Relaxed structures: RuCoSi4

In RuCoSi4, every Co atom was replaced by V, Ni, Mo or Ir. Each began in the structure of RuCoSi4, and the atoms and the lattice relaxed within its symmetry.

RuMoSi4 (P4/mmm), unstable to distortion according to a learned potential, relaxed in PBEsol:
{"group": "P4/mmm", "cell": {"a": 3.528, "c": 7.152}, "sites": [["Mo", "1d", 0.5, 0.5, 0.5], ["Ru", "1a", 0, 0, 0], ["Si", "4i", 0, 0.5, 0.2387]]}

RuIrSi4 (P4/mmm), held on the lattice of RuCoSi4, relaxed in PBEsol:
{"group": "P4/mmm", "cell": {"a": 3.729, "c": 5.849}, "sites": [["Ir", "1d", 0.5, 0.5, 0.5], ["Ru", "1a", 0, 0, 0], ["Si", "4i", 0, 0.5, 0.2463]]}
